Orthorhombic NaY2Zn8In from first principles

NaY2Zn8In was derived from LiY2Zn8In (Pmm2; itself made from LiYGa4 by substitution) by replacing Li by Na.

How was it computed?
We optimised the atoms and lattice with plane-wave PBE in VASP, keeping the symmetry. For comparison we relaxed it with the machine-learned potential PET-MAD-S 1.6.

Computing times, on virtual CPUs of a shared server
Method | k-points | One run
PBE (VASP) | 7×5×4 | 2.7 min on 8 CPUs
PET-MAD-S 1.6 | n/a | under 1 s on 1 CPU
One run is the wall time to compute the 12-atom cell from scratch, at fixed geometry with those k-points, plus any analysis of its bands, orbitals and charges, which differs between methods.

The density of states is a broadened average over interpolated bands, and can be 20% or more from the value at the Fermi level itself.

Where are the atoms?
The crystal is orthorhombic, Pmm2 (No. 25), with a = 4.460 Å, b = 6.833 Å, c = 7.679 Å. Its sites are Na 1b (0, 1/2, 0.043); Zn 2h (1/2, 0.212, 0.168), 2g (0, 0.204, 0.331), 2g (0, 0.294, 0.661), 2h (1/2, 0.291, 0.837); Y 1a (0, 0, 0.966), 1c (1/2, 0, 0.534); In 1d (1/2, 1/2, 0.465).

What is known of its stability?
At 0 K, PET-MAD-S 1.6 finds no imaginary vibration in a supercell of 48 atoms.

What does the calculation predict?
Property | PBE | PET-MAD-S 1.6
Formation energy (eV/atom) | −0.223 | −0.294
Volume per atom (Å³) | 19.50 | 18.63
Bulk modulus (GPa) | n/a | 62
Density of states within 0.4 eV of E_F (states/eV per atom) | 0.50 | n/a

It has no band gap in PBE, and the states at the Fermi level are mainly Zn p and Y d.